Crystal record: Cr2WAlN4 (P3m1)

This crystal was modelled from Cr2WMoN4 (P3m1; itself made from MoN by substitution) by replacing Mo by Al.

How was it computed?
The geometry is from PBEsol (Quantum ESPRESSO, 50 Ry cutoff) under symmetry constraints. Values from the machine-learned potential MACE-MPA-0 follow a separate relaxation.

Computing times, on virtual CPUs of a shared server
Method | k-points | One run
PBEsol (Quantum ESPRESSO) | 12×12×2 | 2.6 min on 8 CPUs
r2SCAN (VASP) | 12×12×2 | not given
MACE-MPA-0 | n/a | under 1 s on 1 CPU
One run is the wall time to compute the 16-atom cell from scratch, at fixed geometry with those k-points, plus any analysis of its bands, orbitals and charges, which differs between methods.

The properties listed below are for a state without spin. A further run found that under PBEsol a magnetic state lies lower, so the missing moment comes from the set-up and isn't that functional's prediction. The density of states is a broadened average over interpolated bands, and can be 20% or more from the value at the Fermi level itself.

Where are the atoms?
Trigonal, P3m1 (No. 156), with a = 2.783 Å, c = 20.687 Å
N 1b (1/3, 2/3, 0.1921), 1c (2/3, 1/3, 0.3082), 1c (2/3, 1/3, 0.4314), 1b (1/3, 2/3, 0.0635), 1b (1/3, 2/3, 0.6872), 1c (2/3, 1/3, 0.8124), 1c (2/3, 1/3, 0.9475), 1b (1/3, 2/3, 0.5549)
Cr 1a (0, 0, 0.1320), 1a (0, 0, 0.3709), 1a (0, 0, 0.7500), 1a (0, 0, 0.4891)
Al 1a (0, 0, 0.2509), 1a (0, 0, 0.0104)
W 1a (0, 0, 0.6206), 1a (0, 0, 0.8788)

What does the calculation predict?
Formation energy (eV/atom): PBEsol gives −0.690, MACE-MPA-0 gives −0.551
Volume per atom (Å³): PBEsol gives 8.67, MACE-MPA-0 gives 8.90
Bulk modulus (GPa): MACE-MPA-0 gives 255
Density of states within 0.4 eV of E_F (states/eV per atom): PBEsol gives 0.61

It has no band gap in PBEsol, and the states at the Fermi level are mainly Cr d.

What is known of its stability?
At 0 K, MACE-MPA-0 finds no imaginary vibration in a supercell of 64 atoms.